Relaxed structures: TiN

In TiN at 10 GPa, every Ti atom was replaced by Zr or In. Each began in the structure of TiN, and the atoms and the lattice relaxed at 10 GPa within its symmetry.

ZrN (Fm-3m), at 10 GPa, relaxed in PBE (GPAW):
{"group": "Fm-3m", "cell": {"a": 4.528}, "sites": [["N", "4b", 0, 0, 0.5], ["Zr", "4a", 0, 0, 0]]}

InN (Fm-3m), at 10 GPa, relaxed in PBE (GPAW):
{"group": "Fm-3m", "cell": {"a": 4.612}, "sites": [["In", "4a", 0, 0, 0], ["N", "4b", 0, 0, 0.5]]}
